Relaxed structures from a DFT study of Al on Ge's site in GeSi (F-43m)

They can include metastable forms and reference structures, such as a clean host or a free molecule. Learned potentials proposed many of the starting structures, and made any amorphous part.

A periodic cell (GeSi), relaxed in r2SCAN:
{"group": "Imm2", "cell": {"a": 3.922, "b": 3.922, "c": 5.547}, "sites": [["Ge", "2b", 0, 0.5, 0.9995], ["Si", "2a", 0, 0, 0.2505]]}

A periodic cell (1 Al, 26 Ge and 27 Si atoms, charge -1), relaxed in r2SCAN:
54
Lattice="-8.3202 0 8.3202 0 8.3202 8.3202 -8.3202 8.3202 0" pbc="T T T"
Si -6.933 6.941 4.143
Si -4.161 4.172 4.16
Si -9.708 9.715 4.155
Ge -2.769 2.78 5.55
Ge -5.55 5.557 5.548
Ge -8.32 8.317 5.541
Si -6.929 4.155 6.928
Si -9.706 6.934 6.934
Si -4.147 6.94 6.934
Si -12.485 9.715 6.931
Si -6.932 9.709 6.933
Si -9.704 12.499 6.937
Ge -8.319 5.536 8.319
Ge -11.098 8.318 8.319
Ge -5.542 8.317 8.323
Ge -13.868 11.088 8.335
Ge -8.319 11.095 8.32
Ge -11.095 13.865 8.341
Al -8.316 16.612 8.325
Si -9.71 4.157 9.712
Si -12.495 6.94 9.706
Si -6.933 6.933 9.708
Si -15.264 9.711 9.694
Si -9.706 9.71 9.708
Si -4.154 9.716 9.71
Si -12.483 12.476 9.697
Si -6.937 12.501 9.704
Si -9.721 15.259 9.718
Ge -11.092 5.557 11.091
Ge -13.873 8.346 11.085
Ge -8.318 8.318 11.099
Ge -16.624 11.088 11.092
Ge -11.097 11.09 11.099
Ge -5.552 11.1 11.088
Ge -13.865 13.858 11.096
Ge -8.342 13.867 11.093
Ge -11.099 16.628 11.1
Si -9.706 6.94 12.495
Si -12.478 9.695 12.483
Si -6.931 9.716 12.487
Si -15.264 12.478 12.478
Si -9.694 12.476 12.485
Si -12.479 15.261 12.482
Ge -11.084 8.344 13.877
Ge -13.862 11.092 13.864
Ge -8.337 11.086 13.872
Ge -16.62 13.866 13.869
Ge -11.093 13.857 13.865
Ge -13.861 16.627 13.862
Si -15.242 15.26 15.243
Si -9.69 9.704 15.271
Si -12.474 12.477 15.265
Ge -11.09 11.087 16.625
Ge -13.867 13.865 16.619

A periodic cell (1 Al, 63 Ge and 64 Si atoms, charge -1), relaxed in r2SCAN:
128
Lattice="-11.0936 0 11.0936 0 11.0936 11.0936 -11.0936 11.0936 0" pbc="T T T"
Al -0.001 0.002 0.001
Si -12.48 12.48 4.149
Si -4.159 4.16 4.159
Si -6.934 6.936 4.159
Si -9.711 9.711 4.152
Ge -5.547 0 5.547
Ge -11.094 5.548 5.548
Ge -5.547 5.548 5.546
Ge -8.325 8.326 5.543
Ge -11.097 11.096 5.545
Ge -5.547 11.095 5.547
Ge -13.863 13.865 5.545
Si -6.934 4.16 6.934
Si -9.705 6.936 6.933
Si -4.16 6.936 6.934
Si -12.484 9.706 6.93
Si -6.934 9.707 6.934
Si -15.255 12.484 6.933
Si -9.705 12.482 6.929
Si -12.482 15.256 6.934
Ge -8.324 5.546 8.323
Ge -11.096 8.321 8.32
Ge -5.544 8.327 8.324
Ge -13.868 11.095 8.32
Ge -8.321 11.096 8.321
Ge -16.643 13.865 8.324
Ge -11.092 13.868 8.319
Ge -13.863 16.646 8.325
Si -9.709 4.154 9.709
Si -12.483 6.931 9.704
Si -6.933 6.935 9.704
Si -15.256 9.706 9.703
Si -9.707 9.707 9.706
Si -4.152 9.711 9.71
Si -18.037 12.48 9.708
Si -12.481 12.484 9.706
Si -6.929 12.483 9.705
Si -15.254 15.256 9.705
Si -9.705 15.257 9.705
Si -12.478 18.038 9.71
Ge -16.64 5.548 11.093
Ge -11.094 5.548 11.095
Ge -5.548 5.548 11.094
Ge -13.868 8.321 11.092
Ge -8.32 8.321 11.095
Ge -16.642 11.095 11.091
Ge -11.094 11.096 11.094
Ge -5.547 11.095 11.097
Ge -19.414 13.87 11.109
Ge -13.869 13.869 11.095
Ge -8.319 13.868 11.092
Ge -11.095 16.642 11.094
Ge -13.87 19.414 11.11
Si -12.479 4.153 12.479
Si -15.254 6.935 12.482
Si -9.704 6.932 12.483
Si -18.035 9.711 12.477
Si -12.481 9.707 12.481
Si -6.931 9.705 12.485
Si -20.794 12.485 12.485
Si -15.258 12.483 12.482
Si -9.706 12.484 12.481
Si -4.151 12.48 12.479
Si -18.024 15.258 12.471
Si -12.483 15.257 12.482
Si -6.934 15.256 12.481
Si -15.257 18.023 12.471
Si -9.71 18.038 12.477
Si -12.484 20.795 12.484
Ge -13.864 5.546 13.864
Ge -16.644 8.327 13.863
Ge -11.093 8.321 13.868
Ge -19.412 11.11 13.869
Ge -13.867 11.097 13.867
Ge -8.32 11.096 13.868
Ge -22.172 13.869 13.867
Ge -16.646 13.871 13.87
Ge -11.096 13.868 13.869
Ge -5.545 13.866 13.863
Ge -19.411 16.636 13.87
Ge -13.869 16.647 13.869
Ge -8.325 16.646 13.862
Ge -16.633 19.412 13.869
Ge -11.11 19.414 13.869
Ge -13.868 22.171 13.867
Si -12.483 6.935 15.254
Si -15.254 9.707 15.253
Si -9.703 9.705 15.256
Si -18.023 12.472 15.258
Si -12.482 12.482 15.258
Si -6.933 12.484 15.255
Si -20.81 15.257 15.257
Si -15.253 15.255 15.253
Si -9.706 15.256 15.253
Si -18.028 18.03 15.253
Si -12.471 18.024 15.257
Si -15.257 20.811 15.257
Ge -11.093 5.548 16.64
Ge -13.864 8.327 16.644
Ge -11.091 11.095 16.642
Ge -19.412 13.871 16.635
Ge -13.87 13.871 16.645
Ge -8.325 13.866 16.643
Ge -16.641 16.643 16.64
Ge -19.412 19.413 16.647
Ge -13.87 19.412 16.634
Si -12.478 9.711 18.035
Si -15.257 12.473 18.023
Si -9.708 12.48 18.037
Si -18.028 15.255 18.027
Si -12.471 15.257 18.024
Si -20.81 18.024 18.024
Si -15.253 18.03 18.028
Si -18.024 20.811 18.024
Ge -13.87 11.11 19.412
Ge -16.636 13.871 19.411
Ge -11.108 13.87 19.414
Ge -19.412 16.647 19.412
Ge -13.87 16.636 19.411
Ge -22.172 19.414 19.412
Ge -16.648 19.412 19.412
Ge -19.414 22.171 19.414
Si -12.486 12.485 20.794
Si -15.257 15.257 20.81
Si -18.025 18.024 20.81
Si -20.797 20.796 20.797
Ge -13.867 13.869 22.172
Ge -19.413 19.415 22.171

A periodic cell (64 Ge and 64 Si atoms), relaxed in r2SCAN:
128
Lattice="-11.0936 0 11.0936 0 11.0936 11.0936 -11.0936 11.0936 0" pbc="T T T"
Ge 0 0 0
Ge -2.773 2.774 0
Ge -5.547 5.546 0
Ge -8.32 8.32 0
Ge -2.774 0 2.773
Ge -5.547 2.774 2.774
Ge 0 2.774 2.773
Ge -8.32 5.547 2.773
Ge -2.774 5.547 2.774
Ge -11.094 8.32 2.774
Ge -5.547 8.32 2.773
Ge -8.32 11.094 2.774
Si -4.16 4.16 4.16
Si -6.933 6.933 4.16
Si -9.707 9.707 4.16
Si -12.48 12.48 4.16
Ge -5.547 0 5.547
Ge -8.32 2.774 5.547
Ge -2.774 2.774 5.547
Ge -11.093 5.546 5.547
Ge -5.547 5.547 5.547
Ge 0 5.546 5.547
Ge -13.867 8.32 5.547
Ge -8.321 8.32 5.547
Ge -2.773 8.32 5.547
Ge -11.094 11.094 5.547
Ge -5.547 11.093 5.547
Ge -8.32 13.867 5.547
Si -6.933 4.16 6.933
Si -9.707 6.933 6.934
Si -4.16 6.933 6.933
Si -12.48 9.707 6.933
Si -6.934 9.706 6.934
Si -15.253 12.48 6.934
Si -9.707 12.48 6.933
Si -12.48 15.253 6.934
Ge -8.32 0 8.32
Ge -11.094 2.774 8.321
Ge -5.547 2.774 8.32
Ge -13.867 5.547 8.32
Ge -8.32 5.547 8.32
Ge -2.774 5.547 8.32
Ge -16.641 8.32 8.321
Ge -11.094 8.32 8.32
Ge -5.547 8.32 8.321
Ge 0 8.32 8.32
Ge -13.867 11.094 8.32
Ge -8.32 11.094 8.32
Ge -2.774 11.094 8.32
Ge -11.094 13.867 8.321
Ge -5.547 13.867 8.32
Ge -8.32 16.641 8.32
Si -9.707 4.16 9.707
Si -12.48 6.933 9.707
Si -6.933 6.933 9.707
Si -15.254 9.707 9.707
Si -9.706 9.706 9.707
Si -4.16 9.707 9.707
Si -18.027 12.48 9.707
Si -12.48 12.48 9.707
Si -6.933 12.48 9.707
Si -15.253 15.253 9.707
Si -9.707 15.254 9.707
Si -12.48 18.027 9.707
Ge -8.321 2.774 11.094
Ge -11.094 5.547 11.094
Ge -5.547 5.546 11.094
Ge -13.867 8.32 11.094
Ge -8.32 8.32 11.094
Ge -2.774 8.32 11.094
Ge -16.641 11.094 11.094
Ge -11.094 11.093 11.094
Ge -5.547 11.094 11.094
Ge -13.867 13.867 11.094
Ge -8.321 13.867 11.094
Ge -11.094 16.641 11.094
Si -12.48 4.16 12.48
Si -15.253 6.933 12.48
Si -9.707 6.933 12.48
Si -18.027 9.707 12.48
Si -12.48 9.706 12.48
Si -6.933 9.707 12.48
Si -20.8 12.48 12.48
Si -15.254 12.48 12.48
Si -9.707 12.48 12.48
Si -4.16 12.48 12.48
Si -18.027 15.253 12.48
Si -12.48 15.254 12.48
Si -6.934 15.253 12.48
Si -15.253 18.027 12.48
Si -9.707 18.027 12.48
Si -12.48 20.8 12.48
Ge -8.32 5.547 13.867
Ge -11.094 8.32 13.867
Ge -5.547 8.32 13.867
Ge -13.867 11.094 13.867
Ge -8.32 11.094 13.867
Ge -16.641 13.867 13.867
Ge -11.094 13.867 13.867
Ge -13.867 16.641 13.867
Si -12.48 6.933 15.254
Si -15.253 9.706 15.253
Si -9.707 9.707 15.254
Si -18.027 12.48 15.254
Si -12.48 12.48 15.254
Si -6.933 12.48 15.254
Si -20.8 15.253 15.253
Si -15.254 15.254 15.254
Si -9.706 15.253 15.253
Si -18.027 18.027 15.254
Si -12.48 18.027 15.254
Si -15.253 20.8 15.253
Ge -8.32 8.32 16.641
Ge -11.094 11.094 16.64
Ge -13.867 13.867 16.641
Ge -16.641 16.641 16.64
Si -12.48 9.707 18.027
Si -15.253 12.48 18.027
Si -9.707 12.48 18.027
Si -18.027 15.254 18.027
Si -12.48 15.253 18.027
Si -20.8 18.027 18.027
Si -15.254 18.027 18.027
Si -18.027 20.8 18.027
Si -12.48 12.48 20.801
Si -15.253 15.253 20.8
Si -18.027 18.027 20.801
Si -20.8 20.8 20.8

A periodic cell (1 Al, 26 Ge and 27 Si atoms, charge -1), relaxed in HSE06:
54
Lattice="-8.3202 0 8.3202 0 8.3202 8.3202 -8.3202 8.3202 0" pbc="T T T"
Si -6.933 6.941 4.143
Si -4.161 4.172 4.16
Si -9.708 9.715 4.155
Ge -2.769 2.78 5.55
Ge -5.55 5.557 5.548
Ge -8.32 8.317 5.541
Si -6.929 4.155 6.928
Si -9.706 6.934 6.934
Si -4.147 6.94 6.934
Si -12.485 9.715 6.931
Si -6.932 9.709 6.933
Si -9.704 12.499 6.937
Ge -8.319 5.536 8.319
Ge -11.098 8.318 8.319
Ge -5.542 8.317 8.323
Ge -13.868 11.088 8.335
Ge -8.319 11.095 8.32
Ge -11.095 13.865 8.341
Al -8.316 16.612 8.325
Si -9.71 4.157 9.712
Si -12.495 6.94 9.706
Si -6.933 6.933 9.708
Si -15.264 9.711 9.694
Si -9.706 9.71 9.708
Si -4.154 9.716 9.71
Si -12.483 12.476 9.697
Si -6.937 12.501 9.704
Si -9.721 15.259 9.718
Ge -11.092 5.557 11.091
Ge -13.873 8.346 11.085
Ge -8.318 8.318 11.099
Ge -16.624 11.088 11.092
Ge -11.097 11.09 11.099
Ge -5.552 11.1 11.088
Ge -13.865 13.858 11.096
Ge -8.342 13.867 11.093
Ge -11.099 16.628 11.1
Si -9.706 6.94 12.495
Si -12.478 9.695 12.483
Si -6.931 9.716 12.487
Si -15.264 12.478 12.478
Si -9.694 12.476 12.485
Si -12.479 15.261 12.482
Ge -11.084 8.344 13.877
Ge -13.862 11.092 13.864
Ge -8.337 11.086 13.872
Ge -16.62 13.866 13.869
Ge -11.093 13.857 13.865
Ge -13.861 16.627 13.862
Si -15.242 15.26 15.243
Si -9.69 9.704 15.271
Si -12.474 12.477 15.265
Ge -11.09 11.087 16.625
Ge -13.867 13.865 16.619

A periodic cell (1 Al, 26 Ge and 27 Si atoms, net moment 1 μB), relaxed in HSE06:
54
Lattice="-8.3202 0 8.3202 0 8.3202 8.3202 -8.3202 8.3202 0" pbc="T T T"
Ge -2.777 0.011 2.772
Ge -5.551 2.786 2.77
Si -6.936 6.943 4.148
Si -4.164 4.171 4.157
Si -9.707 9.716 4.154
Ge -5.548 0.011 5.542
Ge -2.776 2.785 5.543
Ge -11.093 5.555 5.547
Ge -5.552 5.562 5.543
Ge -8.322 8.329 5.542
Si -6.934 4.16 6.928
Si -9.707 6.941 6.933
Si -4.156 6.941 6.928
Si -12.486 9.716 6.933
Si -6.935 9.712 6.931
Si -9.71 12.489 6.931
Ge -5.55 2.784 8.331
Ge -2.783 5.55 8.328
Ge -8.322 5.55 8.318
Ge -11.098 8.329 8.318
Ge -5.546 8.327 8.317
Ge -8.323 11.104 8.317
Al -8.32 16.636 8.32
Si -9.712 4.161 9.706
Si -12.49 6.942 9.704
Si -6.938 6.941 9.703
Si -15.256 9.712 9.704
Si -9.709 9.712 9.705
Si -4.161 9.717 9.701
Si -12.487 12.477 9.701
Si -6.938 12.491 9.703
Si -9.729 15.23 9.72
Ge -8.309 2.784 11.089
Ge -11.096 5.561 11.089
Ge -5.551 5.555 11.089
Ge -13.87 8.348 11.089
Ge -8.324 8.328 11.095
Ge -11.098 11.101 11.095
Ge -8.335 13.872 11.096
Si -9.711 6.94 12.485
Si -12.482 9.7 12.478
Si -6.939 9.717 12.48
Si -15.259 12.477 12.473
Si -9.705 12.478 12.482
Si -12.482 15.254 12.478
Ge -8.311 5.55 13.858
Ge -11.094 8.348 13.866
Ge -13.865 11.101 13.863
Ge -8.338 11.103 13.867
Si -15.239 15.23 15.232
Si -9.707 9.709 15.253
Si -12.477 12.478 15.256
Ge -11.094 11.102 16.624
Ge -13.863 13.871 16.626

A periodic cell (1 Al, 26 Ge and 27 Si atoms, charge -1), relaxed in DD-RSH-CAM:
54
Lattice="-8.3202 0 8.3202 0 8.3202 8.3202 -8.3202 8.3202 0" pbc="T T T"
Si -6.933 6.941 4.143
Si -4.161 4.172 4.16
Si -9.708 9.715 4.155
Ge -2.769 2.78 5.55
Ge -5.55 5.557 5.548
Ge -8.32 8.317 5.541
Si -6.929 4.155 6.928
Si -9.706 6.934 6.934
Si -4.147 6.94 6.934
Si -12.485 9.715 6.931
Si -6.932 9.709 6.933
Si -9.704 12.499 6.937
Ge -8.319 5.536 8.319
Ge -11.098 8.318 8.319
Ge -5.542 8.317 8.323
Ge -13.868 11.088 8.335
Ge -8.319 11.095 8.32
Ge -11.095 13.865 8.341
Al -8.316 16.612 8.325
Si -9.71 4.157 9.712
Si -12.495 6.94 9.706
Si -6.933 6.933 9.708
Si -15.264 9.711 9.694
Si -9.706 9.71 9.708
Si -4.154 9.716 9.71
Si -12.483 12.476 9.697
Si -6.937 12.501 9.704
Si -9.721 15.259 9.718
Ge -11.092 5.557 11.091
Ge -13.873 8.346 11.085
Ge -8.318 8.318 11.099
Ge -16.624 11.088 11.092
Ge -11.097 11.09 11.099
Ge -5.552 11.1 11.088
Ge -13.865 13.858 11.096
Ge -8.342 13.867 11.093
Ge -11.099 16.628 11.1
Si -9.706 6.94 12.495
Si -12.478 9.695 12.483
Si -6.931 9.716 12.487
Si -15.264 12.478 12.478
Si -9.694 12.476 12.485
Si -12.479 15.261 12.482
Ge -11.084 8.344 13.877
Ge -13.862 11.092 13.864
Ge -8.337 11.086 13.872
Ge -16.62 13.866 13.869
Ge -11.093 13.857 13.865
Ge -13.861 16.627 13.862
Si -15.242 15.26 15.243
Si -9.69 9.704 15.271
Si -12.474 12.477 15.265
Ge -11.09 11.087 16.625
Ge -13.867 13.865 16.619

A periodic cell (1 Al, 26 Ge and 27 Si atoms, net moment 1 μB), relaxed in DD-RSH-CAM:
54
Lattice="-8.3202 0 8.3202 0 8.3202 8.3202 -8.3202 8.3202 0" pbc="T T T"
Ge -2.777 0.009 2.772
Ge -5.553 2.787 2.768
Si -6.936 6.943 4.144
Si -4.163 4.172 4.156
Si -9.706 9.716 4.153
Ge -5.549 0.009 5.543
Ge -2.775 2.786 5.544
Ge -11.096 5.552 5.545
Ge -5.553 5.565 5.544
Ge -8.321 8.329 5.54
Si -6.934 4.158 6.927
Si -9.708 6.938 6.932
Si -4.153 6.94 6.93
Si -12.487 9.716 6.933
Si -6.933 9.713 6.929
Si -9.708 12.491 6.932
Ge -5.554 2.781 8.331
Ge -8.323 5.549 8.318
Ge -2.78 5.552 8.33
Ge -11.1 8.328 8.319
Ge -5.545 8.328 8.318
Ge -8.322 11.104 8.318
Al -8.322 16.629 8.318
Si -9.712 4.157 9.707
Si -12.495 6.942 9.705
Si -6.937 6.938 9.704
Si -15.267 9.707 9.693
Si -9.711 9.713 9.707
Si -4.158 9.717 9.702
Si -12.488 12.475 9.697
Si -6.938 12.495 9.702
Si -9.727 15.242 9.715
Ge -8.306 2.78 11.088
Ge -11.094 5.564 11.088
Ge -5.549 5.552 11.092
Ge -8.323 8.328 11.095
Ge -13.876 8.355 11.083
Ge -11.101 11.103 11.098
Ge -8.34 13.876 11.092
Si -9.71 6.94 12.489
Si -12.481 9.692 12.479
Si -6.939 9.717 12.482
Si -15.262 12.476 12.474
Si -9.699 12.477 12.483
Si -12.482 15.259 12.479
Ge -8.308 5.553 13.862
Ge -11.089 8.35 13.872
Ge -13.861 11.102 13.86
Ge -8.34 11.099 13.87
Si -15.244 15.241 15.236
Si -9.699 9.704 15.261
Si -12.476 12.476 15.261
Ge -11.09 11.099 16.622
Ge -13.867 13.876 16.622
